Relaxed structures: In3AlAs4

In In3AlAs4, every As atom was replaced by P or Sb. Each began in the structure of In3AlAs4, and the atoms and the lattice relaxed within its symmetry.

In3AlAs4 (Pmm2), relaxed in r2SCAN (our DFT code):
{"group": "Pmm2", "cell": {"a": 4.239, "b": 8.487, "c": 5.988}, "sites": [["Al", "1a", 0, 0, 0.7518], ["As", "1c", 0.5, 0, 0.5296], ["As", "1d", 0.5, 0.5, 0.4906], ["As", "2g", 0, 0.2372, 0.9892], ["In", "1b", 0, 0.5, 0.7493], ["In", "2h", 0.5, 0.2411, 0.2502]]}

In3AlAs4 (Pmm2), relaxed in SCAN+rVV10 (VASP):
{"group": "Pmm2", "cell": {"a": 4.226, "b": 8.456, "c": 5.943}, "sites": [["Al", "1a", 0, 0, 0.7519], ["As", "1c", 0.5, 0, 0.5301], ["As", "1d", 0.5, 0.5, 0.49], ["As", "2g", 0, 0.2375, 0.9894], ["In", "1b", 0, 0.5, 0.7489], ["In", "2h", 0.5, 0.2402, 0.2501]]}

In3AlP4 (Pmm2), relaxed in r2SCAN (our DFT code):
{"group": "Pmm2", "cell": {"a": 4.095, "b": 8.201, "c": 5.79}, "sites": [["Al", "1a", 0, 0, 0.7518], ["In", "1b", 0, 0.5, 0.7495], ["In", "2h", 0.5, 0.2409, 0.2502], ["P", "1c", 0.5, 0, 0.5306], ["P", "1d", 0.5, 0.5, 0.4905], ["P", "2g", 0, 0.2365, 0.9886]]}

In3AlP4 (Pmm2), relaxed in SCAN+rVV10 (VASP):
{"group": "Pmm2", "cell": {"a": 4.067, "b": 8.164, "c": 5.772}, "sites": [["Al", "1a", 0, 0, 0.7502], ["In", "1b", 0, 0.5, 0.7517], ["In", "2h", 0.5, 0.2419, 0.2505], ["P", "1c", 0.5, 0, 0.5285], ["P", "1d", 0.5, 0.5, 0.4915], ["P", "2g", 0, 0.2362, 0.9885]]}

In3AlSb4 (Pmm2), relaxed in r2SCAN (our DFT code):
{"group": "Pmm2", "cell": {"a": 4.567, "b": 9.138, "c": 6.446}, "sites": [["Al", "1a", 0, 0, 0.7512], ["In", "1b", 0, 0.5, 0.7494], ["In", "2h", 0.5, 0.2426, 0.2501], ["Sb", "1c", 0.5, 0, 0.5241], ["Sb", "1d", 0.5, 0.5, 0.4922], ["Sb", "2g", 0, 0.2395, 0.9915]]}

In3AlSb4 (Pmm2), relaxed in SCAN+rVV10 (VASP):
{"group": "Pmm2", "cell": {"a": 4.542, "b": 9.071, "c": 6.404}, "sites": [["Al", "1a", 0, 0, 0.7501], ["In", "1b", 0, 0.5, 0.7501], ["In", "2h", 0.5, 0.2441, 0.2497], ["Sb", "1c", 0.5, 0, 0.5219], ["Sb", "1d", 0.5, 0.5, 0.4938], ["Sb", "2g", 0, 0.2402, 0.9923]]}

In3AlP4 (Pmm2), held on the lattice of In3AlAs4, relaxed in r2SCAN (our DFT code):
{"group": "Pmm2", "cell": {"a": 4.239, "b": 8.487, "c": 5.988}, "sites": [["Al", "1a", 0, 0, 0.7541], ["In", "1b", 0, 0.5, 0.7472], ["In", "2h", 0.5, 0.2412, 0.2501], ["P", "1c", 0.5, 0, 0.5296], ["P", "1d", 0.5, 0.5, 0.4907], ["P", "2g", 0, 0.2367, 0.9891]]}

In3AlP4 (Pmm2), held on the lattice of In3AlAs4, relaxed in SCAN+rVV10 (VASP):
{"group": "Pmm2", "cell": {"a": 4.225, "b": 8.455, "c": 5.944}, "sites": [["Al", "1a", 0, 0, 0.7541], ["In", "1b", 0, 0.5, 0.7473], ["In", "2h", 0.5, 0.2403, 0.25], ["P", "1c", 0.5, 0, 0.53], ["P", "1d", 0.5, 0.5, 0.49], ["P", "2g", 0, 0.2369, 0.9893]]}
